Relaxed structures: InGaAl2P4

One point defect at a time was put into InGaAl2P4: In-on-Al antisite; In-on-Ga antisite; Al interstitial. The perfect cell has 64 atoms. Its lattice was held, and the atoms relaxed.

InGaAl2P4 (Pmm2), relaxed in r2SCAN:
{"group": "Pmm2", "cell": {"a": 3.938, "b": 7.9, "c": 5.566}, "sites": [["Al", "2g", 0, 0.2581, 0.9997], ["Ga", "1d", 0.5, 0.5, 0.4986], ["In", "1c", 0.5, 0, 0.4994], ["P", "1a", 0, 0, 0.7825], ["P", "1b", 0, 0.5, 0.742], ["P", "2h", 0.5, 0.2639, 0.2391]]}

InGaAl2P4 (Pmm2), relaxed in r2SCAN+D3(BJ)-ATM:
{"group": "Pmm2", "cell": {"a": 3.924, "b": 7.874, "c": 5.547}, "sites": [["Al", "2g", 0, 0.2582, 0.9996], ["Ga", "1d", 0.5, 0.5, 0.4988], ["In", "1c", 0.5, 0, 0.4991], ["P", "1a", 0, 0, 0.7826], ["P", "1b", 0, 0.5, 0.7419], ["P", "2h", 0.5, 0.264, 0.2391]]}

A neutral In-on-Al antisite in InGaAl2P4 (Pmm2), 64-atom cell, relaxed in r2SCAN:
64
Lattice="-7.8759 7.9003 0 -7.8759 -7.9003 0 7.8759 0 11.1326" pbc="T T T"
Al -7.876 -5.891 0.002
Al -11.849 -2.043 0.001
In -7.876 -2.04 0.003
Al -3.903 -2.043 0.001
Al -11.813 2.039 0.002
Al -3.938 2.039 0.002
Al -7.876 2.081 0.004
Al -7.876 5.859 0.002
P -11.813 -0.002 1.207
P -3.939 -0.002 1.207
P 0 -0.017 1.21
P -7.876 0.122 1.294
P -3.939 -3.953 1.438
P -3.937 3.948 1.438
P -7.876 3.972 1.445
P -7.876 -4.067 1.516
Ga -5.892 -3.973 2.816
Ga -1.97 -3.945 2.794
In -9.867 0.018 2.812
In -5.885 0.018 2.812
In -1.969 -0.004 2.783
Ga -1.984 3.928 2.816
Ga -5.906 3.955 2.794
In -5.907 7.896 2.783
P -5.901 -5.836 4.25
P -9.842 -2.086 4.232
P -5.91 -2.086 4.232
P -1.971 -2.082 4.24
P -9.848 2.102 4.249
P -5.903 2.102 4.249
P -1.975 2.064 4.25
P -5.905 5.818 4.24
Al -3.937 -5.863 5.569
Al -7.876 -2.04 5.568
Al -3.943 -2.043 5.565
Al 0 -2.041 5.57
Al -7.876 2.044 5.573
Al -3.939 2.037 5.569
Al 0 2.034 5.571
Al -3.933 5.857 5.565
P -7.876 0.001 6.772
P -3.958 0.001 6.762
P 0 -0.003 6.778
P 3.958 0.001 6.762
P -3.955 -3.958 6.99
P 0 -3.948 7.007
P -3.921 3.942 6.99
P 0 3.948 6.999
Ga -1.989 -3.964 8.333
In -1.989 0.023 8.326
In 1.989 0.023 8.326
Ga -5.887 3.936 8.333
In -1.964 -7.899 8.353
In -5.912 0.001 8.353
Ga -1.965 3.95 8.356
Ga 1.965 3.95 8.356
P -2.087 -2.079 9.72
P 2.087 -2.079 9.72
P -1.969 -5.813 9.802
P -5.926 -2.085 9.797
P -5.907 2.088 9.802
P -1.969 2.087 9.802
P 1.969 2.087 9.802
P -1.95 5.816 9.797

A neutral In-on-Al antisite in InGaAl2P4 (Pmm2), 64-atom cell, relaxed in PBEsol:
64
Lattice="-7.8585 7.881 0 -7.8585 -7.881 0 7.8585 0 11.0963" pbc="T T T"
Al -7.858 -5.876 0.001
Al -11.821 -2.038 0.002
In -7.858 -2.036 0.003
Al -3.896 -2.038 0.002
Al -11.787 2.035 0.002
Al -3.93 2.035 0.002
Al -7.859 2.074 0.003
Al -7.858 5.844 0.002
P -11.785 -0.003 1.208
P -3.932 -0.003 1.208
P 0 -0.018 1.21
P -7.858 0.117 1.296
P -3.93 -3.942 1.438
P -3.928 3.939 1.438
P -7.858 3.962 1.442
P -7.859 -4.057 1.511
Ga -5.88 -3.963 2.804
Ga -1.965 -3.936 2.781
In -9.845 0.018 2.807
In -5.872 0.018 2.807
In -1.965 -0.003 2.775
Ga -5.893 3.945 2.781
Ga -1.978 3.918 2.804
In -5.894 7.878 2.775
P -5.887 -5.823 4.232
P -9.821 -2.081 4.215
P -5.896 -2.081 4.215
P -1.967 -2.076 4.221
P -9.827 2.098 4.233
P -5.89 2.098 4.233
P -1.971 2.058 4.232
P -5.892 5.805 4.221
Al -7.858 -2.036 5.549
Al -3.934 -2.038 5.547
Al -3.924 5.843 5.547
Al -3.928 -5.849 5.55
Al 0 -2.036 5.551
Al -7.858 2.039 5.554
Al -3.93 2.032 5.55
Al 0 2.03 5.552
P -3.952 0.002 6.744
P 3.952 0.002 6.744
P -7.858 0.001 6.756
P 0 -0.002 6.761
P -3.946 -3.949 6.969
P 0 -3.939 6.987
P -3.912 3.931 6.969
P 0 3.938 6.981
Ga -1.984 -3.954 8.303
In -5.898 0.001 8.33
In -1.985 0.022 8.299
In 1.985 0.022 8.299
In 5.898 0.001 8.33
Ga -5.874 3.927 8.303
Ga -1.962 3.941 8.327
Ga 1.962 3.941 8.327
P -2.08 -2.072 9.686
P 2.08 -2.072 9.686
P -1.965 -5.798 9.767
P -5.913 -2.079 9.763
P -5.894 2.083 9.767
P -1.964 2.081 9.766
P 1.964 2.081 9.766
P -1.945 5.802 9.763

A neutral In-on-Al antisite in InGaAl2P4 (Pmm2), 64-atom cell, relaxed in r2SCAN+D3(BJ)-ATM:
64
Lattice="-7.8487 7.8742 0 -7.8487 -7.8742 0 7.8487 0 11.0933" pbc="T T T"
Al -7.849 -5.871 0.001
Al -11.807 -2.036 0.002
In -7.849 -2.034 0.003
Al -3.89 -2.036 0.002
Al -11.773 2.032 0.002
Al -3.925 2.032 0.002
Al -7.849 2.073 0.003
Al -7.849 5.84 0.002
P -11.772 -0.002 1.204
P -3.925 -0.002 1.204
P 0 -0.017 1.206
P -7.849 0.12 1.292
P -3.924 -3.939 1.434
P -3.924 3.935 1.434
P -7.849 3.959 1.44
P -7.849 -4.054 1.51
Ga -5.872 -3.959 2.804
Ga -1.963 -3.932 2.782
In -9.833 0.017 2.807
In -5.864 0.017 2.807
In -1.962 -0.004 2.776
Ga -5.886 3.942 2.782
Ga -1.977 3.915 2.804
In -5.887 7.87 2.776
P -5.881 -5.815 4.234
P -9.809 -2.082 4.217
P -5.888 -2.082 4.217
P -1.964 -2.077 4.223
P -9.814 2.097 4.234
P -5.883 2.097 4.234
P -1.968 2.059 4.234
P -5.885 5.798 4.223
Al -3.923 -5.844 5.549
Al -7.849 -2.033 5.548
Al -3.929 -2.036 5.546
Al 0 -2.034 5.549
Al -3.926 2.03 5.549
Al -3.92 5.838 5.546
Al -7.849 2.036 5.552
Al 0 2.028 5.551
P -7.849 0.001 6.75
P -3.945 0.001 6.739
P 3.945 0.001 6.739
P 0 -0.002 6.755
P -3.941 -3.945 6.965
P 0 -3.936 6.981
P -3.908 3.929 6.965
P 0 3.935 6.974
Ga -1.982 -3.951 8.302
In -5.891 0.001 8.327
In -1.982 0.024 8.298
In 1.982 0.024 8.298
In 5.891 0.001 8.327
Ga -5.867 3.923 8.302
Ga -1.959 3.938 8.324
Ga 1.959 3.938 8.324
P -2.079 -2.073 9.685
P 2.079 -2.073 9.685
P -1.962 -5.792 9.767
P -5.905 -2.079 9.762
P -5.886 2.082 9.767
P -1.962 2.082 9.766
P 1.962 2.082 9.766
P -1.943 5.795 9.762

A neutral In-on-Ga antisite in InGaAl2P4 (Pmm2), 64-atom cell, relaxed in r2SCAN:
{"group": "Fmm2", "cell": {"a": 15.752, "b": 15.801, "c": 22.265}, "sites": [["Al", "16e", 0.1246, 0.121, 0.3749], ["Al", "16e", 0.125, 0.1206, 0.1249], ["Al", "16e", 0.126, 0.1223, 0.6238], ["Al", "16e", 0.1265, 0.1218, 0.8761], ["Ga", "4a", 0, 0, 0.2495], ["Ga", "4a", 0, 0, 0.4997], ["Ga", "4a", 0, 0, 0.9996], ["Ga", "8d", 0.2475, 0, 0.2496], ["Ga", "8d", 0.2497, 0, 0.4998], ["In", "4a", 0, 0, 0.7504], ["In", "8b", 0.25, 0.25, 0.2498], ["In", "8b", 0.25, 0.25, 0.4997], ["In", "8c", 0, 0.248, 0.25], ["In", "8c", 0, 0.2497, 0.9998], ["P", "8c", 0, 0.1171, 0.1845], ["P", "8c", 0, 0.1179, 0.9345], ["P", "8c", 0, 0.1182, 0.4349], ["P", "8c", 0, 0.1251, 0.6811], ["P", "8d", 0.1237, 0, 0.3106], ["P", "8d", 0.1249, 0, 0.5606], ["P", "8d", 0.1251, 0, 0.0603], ["P", "8d", 0.1327, 0, 0.8141], ["P", "16e", 0.1251, 0.25, 0.8207], ["P", "16e", 0.1254, 0.2488, 0.07], ["P", "16e", 0.2487, 0.1184, 0.4354], ["P", "16e", 0.2499, 0.1181, 0.1847]]}

A neutral In-on-Ga antisite in InGaAl2P4 (Pmm2), 64-atom cell, relaxed in PBEsol:
{"group": "Fmm2", "cell": {"a": 15.717, "b": 15.762, "c": 22.193}, "sites": [["Al", "16e", 0.1246, 0.1209, 0.3749], ["Al", "16e", 0.125, 0.1206, 0.1249], ["Al", "16e", 0.126, 0.1222, 0.6238], ["Al", "16e", 0.1264, 0.1219, 0.8761], ["Ga", "4a", 0, 0, 0.2496], ["Ga", "4a", 0, 0, 0.4998], ["Ga", "4a", 0, 0, 0.9997], ["Ga", "8d", 0.2475, 0, 0.2497], ["Ga", "8d", 0.2497, 0, 0.4999], ["In", "4a", 0, 0, 0.7504], ["In", "8b", 0.25, 0.25, 0.2498], ["In", "8b", 0.25, 0.25, 0.4997], ["In", "8c", 0, 0.248, 0.25], ["In", "8c", 0, 0.2497, 0.9997], ["P", "8c", 0, 0.1172, 0.1847], ["P", "8c", 0, 0.1179, 0.9347], ["P", "8c", 0, 0.1182, 0.4351], ["P", "8c", 0, 0.1251, 0.6812], ["P", "8d", 0.1237, 0, 0.3105], ["P", "8d", 0.1249, 0, 0.5605], ["P", "8d", 0.1251, 0, 0.0602], ["P", "8d", 0.1327, 0, 0.814], ["P", "16e", 0.1251, 0.25, 0.8205], ["P", "16e", 0.1254, 0.2488, 0.0698], ["P", "16e", 0.2487, 0.1184, 0.4355], ["P", "16e", 0.2499, 0.1181, 0.1849]]}

A neutral In-on-Ga antisite in InGaAl2P4 (Pmm2), 64-atom cell, relaxed in r2SCAN+D3(BJ)-ATM:
{"group": "Fmm2", "cell": {"a": 15.697, "b": 15.748, "c": 22.187}, "sites": [["Al", "16e", 0.1246, 0.1209, 0.3749], ["Al", "16e", 0.125, 0.1206, 0.1249], ["Al", "16e", 0.126, 0.1222, 0.6238], ["Al", "16e", 0.1265, 0.1218, 0.8761], ["Ga", "4a", 0, 0, 0.2496], ["Ga", "4a", 0, 0, 0.4998], ["Ga", "4a", 0, 0, 0.9996], ["Ga", "8d", 0.2475, 0, 0.2497], ["Ga", "8d", 0.2497, 0, 0.4999], ["In", "4a", 0, 0, 0.7505], ["In", "8b", 0.25, 0.25, 0.2497], ["In", "8b", 0.25, 0.25, 0.4997], ["In", "8c", 0, 0.248, 0.25], ["In", "8c", 0, 0.2497, 0.9997], ["P", "8c", 0, 0.1171, 0.1845], ["P", "8c", 0, 0.1178, 0.9345], ["P", "8c", 0, 0.1181, 0.4349], ["P", "8c", 0, 0.1251, 0.681], ["P", "8d", 0.1236, 0, 0.3105], ["P", "8d", 0.1249, 0, 0.5606], ["P", "8d", 0.1251, 0, 0.0603], ["P", "8d", 0.1328, 0, 0.8141], ["P", "16e", 0.1251, 0.25, 0.8207], ["P", "16e", 0.1254, 0.2488, 0.07], ["P", "16e", 0.2487, 0.1183, 0.4354], ["P", "16e", 0.2499, 0.118, 0.1847]]}

A neutral Al interstitial in InGaAl2P4 (Pmm2), 64-atom cell, relaxed in r2SCAN:
65
Lattice="-7.8759 7.9003 0 -7.8759 -7.9003 0 7.8759 0 11.1326" pbc="T T T"
Al -11.821 -2.078 0.024
Al -7.869 -2.078 0.024
Al -3.947 -2.078 0.026
Al -11.813 2.001 0.015
Al -7.877 2.001 0.015
Al -7.867 5.822 0.026
Al -7.832 -5.858 0.077
Al -3.982 2.042 0.077
P -11.821 -0.036 1.222
P -7.869 -0.036 1.222
P -3.926 -0.027 1.217
P -0.011 -0.027 1.217
P -3.922 -3.994 1.44
P -7.892 3.906 1.44
P -7.852 -3.962 1.488
P -3.962 3.938 1.488
Ga -5.87 -3.999 2.8
In -9.845 -0.036 2.783
In -5.899 -0.014 2.781
In -1.969 -0.038 2.81
Ga -9.845 3.903 2.804
Ga -5.944 3.901 2.8
Ga -1.969 3.882 2.801
In -5.915 7.886 2.781
P -9.845 -2.132 4.231
P -5.815 -2.112 4.197
P -1.969 -2.129 4.247
P -9.845 2.034 4.244
P -5.999 5.788 4.197
P -5.887 -5.858 4.257
P -5.927 2.042 4.257
P -1.969 2.037 4.265
Al -7.743 -2.129 5.489
Al -4.071 5.771 5.489
Al -3.916 -5.907 5.583
Al -3.91 -2.083 5.593
Al -0.028 -2.083 5.593
Al -7.898 1.993 5.583
Al -3.954 1.974 5.571
Al 0.016 1.974 5.571
P -7.901 -0.057 6.813
P 3.963 -0.057 6.813
P -3.949 -0.049 6.796
P 0.011 -0.049 6.796
P -3.923 -3.997 7.021
P -0.015 -3.997 7.021
P -3.985 3.875 7.008
P 0.047 3.875 7.008
Ga -1.969 6.076 6.975
Ga -1.969 -3.898 8.364
In -5.902 -0.062 8.394
In 1.964 -0.062 8.394
In -1.969 -0.014 8.363
Ga -5.935 3.895 8.378
Al -1.969 3.874 8.374
Ga 1.997 3.895 8.378
In -1.969 -7.645 8.646
P -5.906 -2.147 9.825
P -1.969 -2.074 9.835
P 1.969 -2.147 9.825
P -5.912 2.038 9.825
P -1.969 2.046 9.831
P 1.974 2.038 9.825
P -1.969 5.802 9.831
P -1.969 -5.607 9.983

A neutral Al interstitial in InGaAl2P4 (Pmm2), 64-atom cell, relaxed in PBEsol:
65
Lattice="-7.8585 7.881 0 -7.8585 -7.881 0 7.8585 0 11.0963" pbc="T T T"
Al -11.797 -2.076 0.024
Al -7.85 -2.076 0.024
Al -3.935 -2.075 0.016
Al -11.795 1.99 0.023
Al -7.851 1.99 0.023
Al -7.853 5.806 0.016
Al -7.811 -5.843 0.076
Al -3.977 2.038 0.076
P -11.798 -0.042 1.227
P -7.849 -0.042 1.227
P -3.914 -0.029 1.211
P -0.015 -0.029 1.211
P -3.91 -3.983 1.434
P -7.877 3.898 1.434
P -7.834 -3.952 1.489
P -3.954 3.929 1.489
Ga -5.854 -3.988 2.787
In -9.823 -0.04 2.779
In -5.878 -0.009 2.773
In -1.965 -0.037 2.801
In 1.949 -0.009 2.773
Ga -9.823 3.891 2.793
Ga -5.933 3.893 2.787
Ga -1.965 3.878 2.791
P -5.875 -5.841 4.242
P -9.823 -2.126 4.223
P -5.791 -2.103 4.175
P -1.965 -2.123 4.228
P -9.823 2.028 4.227
P -5.913 2.04 4.242
P -1.965 2.033 4.246
P -5.997 5.778 4.175
Al -7.72 -2.113 5.463
Al -4.067 5.768 5.463
Al -3.908 -5.896 5.567
Al -3.898 -2.077 5.578
Al -0.031 -2.077 5.578
Al -7.88 1.985 5.567
Al -3.942 1.978 5.554
Al 0.013 1.978 5.554
P -7.89 -0.06 6.796
P 3.96 -0.06 6.796
P -3.941 -0.044 6.776
P 0.012 -0.044 6.776
P -3.916 -3.988 7
P -0.013 -3.988 7
P -3.965 3.878 6.99
P 0.035 3.878 6.99
Ga -1.965 6.024 6.975
Ga -1.965 -3.885 8.33
In -1.965 -0.022 8.332
Ga -5.918 3.888 8.346
Ga 1.988 3.888 8.346
In -5.894 -0.062 8.362
In 1.965 -0.062 8.362
Al -1.965 3.827 8.372
In -1.965 -7.604 8.607
P -5.893 -2.14 9.788
P -1.965 -2.069 9.802
P 1.964 -2.14 9.788
P -5.897 2.032 9.786
P -1.965 2.01 9.819
P 1.968 2.032 9.786
P -1.965 5.793 9.776
P -1.965 -5.575 9.958

A neutral Al interstitial in InGaAl2P4 (Pmm2), 64-atom cell, relaxed in r2SCAN+D3(BJ)-ATM:
65
Lattice="-7.8487 7.8742 0 -7.8487 -7.8742 0 7.8487 0 11.0933" pbc="T T T"
Al -11.78 -2.072 0.024
Al -7.841 -2.072 0.024
Al -3.933 -2.072 0.024
Al -11.773 1.994 0.015
Al -7.849 1.994 0.015
Al -7.84 5.802 0.024
Al -7.804 -5.838 0.078
Al -3.969 2.036 0.078
P -11.78 -0.037 1.216
P -7.842 -0.037 1.216
P -3.912 -0.027 1.21
P -0.012 -0.027 1.21
P -3.908 -3.981 1.434
P -7.865 3.893 1.434
P -7.824 -3.948 1.485
P -3.949 3.926 1.485
Ga -5.849 -3.986 2.79
In -9.811 -0.037 2.774
In -5.877 -0.013 2.772
In -1.962 -0.039 2.801
Ga -9.811 3.889 2.793
Ga -5.924 3.888 2.79
Ga -1.962 3.87 2.79
In -5.896 7.861 2.772
P -5.866 -5.838 4.242
P -9.811 -2.126 4.217
P -5.793 -2.105 4.181
P -1.962 -2.123 4.232
P -9.811 2.027 4.229
P -5.907 2.036 4.242
P -1.962 2.031 4.249
P -5.98 5.769 4.181
Al -7.715 -2.122 5.469
Al -4.058 5.752 5.469
Al -3.902 -5.889 5.564
Al -3.896 -2.077 5.575
Al -0.028 -2.077 5.575
Al -7.871 1.986 5.564
Al -3.941 1.969 5.552
Al 0.016 1.969 5.552
P -7.875 -0.058 6.79
P 3.951 -0.058 6.79
P -3.936 -0.048 6.771
P 0.012 -0.048 6.771
P -3.91 -3.985 6.996
P -0.015 -3.985 6.996
P -3.971 3.863 6.983
P 0.047 3.863 6.983
Ga -1.962 6.055 6.952
Ga -1.962 -3.883 8.332
In -1.962 -0.013 8.334
Ga -5.914 3.881 8.347
Al -1.962 3.859 8.343
Ga 1.99 3.881 8.347
In -5.882 -0.063 8.366
In 1.958 -0.063 8.366
In -1.962 -7.615 8.62
P -5.886 -2.142 9.79
P -1.962 -2.067 9.8
P 1.962 -2.142 9.79
P -5.892 2.032 9.789
P -1.962 2.039 9.797
P 1.967 2.032 9.789
P -1.962 5.783 9.793
P -1.962 -5.582 9.95
